Monoclinic VPtSe4 from first principles

The starting structure is that of PtSe2 (P-3m1), with 1/2 of the Pt replaced by V in one ordered arrangement.

VASP relaxed the cell in PBE+D3(BJ), with PBE PAW potentials (V_sv, Se, Pt), a 500 eV cutoff, Gaussian smearing of 0.1 eV.

Computing times, on virtual CPUs of a shared server
Method | k-points | One run
PBE+D3(BJ) (VASP) | 11×7×11 | 4 min on 12 CPUs
One run is the wall time to compute the 6-atom cell from scratch, at fixed geometry with those k-points, plus any analysis of its bands, orbitals and charges, which differs between methods.

A machine-learned potential finds that this structure, once disturbed, distorts and gains at least 20 meV per atom. The density of states is a broadened average over interpolated bands, and can be 20% or more from the value at the Fermi level itself. The spins were started parallel, and another order may lie lower.

The crystal is monoclinic (C2/m). Its primitive cell in POSCAR format:
VPtSe4
1.0
-3.5551 0 0
0 -6.2969 0.0007
1.7776 3.1192 5.3567
V Se Pt
1 4 1
Direct
0.5 0.5 0
0.8673 0.2026 0.7346
0.1327 0.7974 0.2654
0.3676 0.6972 0.7352
0.6324 0.3028 0.2648
0 0 0

Formation energy (eV/atom): PBE+D3(BJ) gives −0.435
Spin moment per atom (μB): PBE+D3(BJ) gives 0.20
Volume per atom (Å³): PBE+D3(BJ) gives 19.99
Density of states at E_F (states/eV per atom): PBE+D3(BJ) gives 0.40

It has no band gap in PBE+D3(BJ), and the states at the Fermi level are mainly V d and Se p.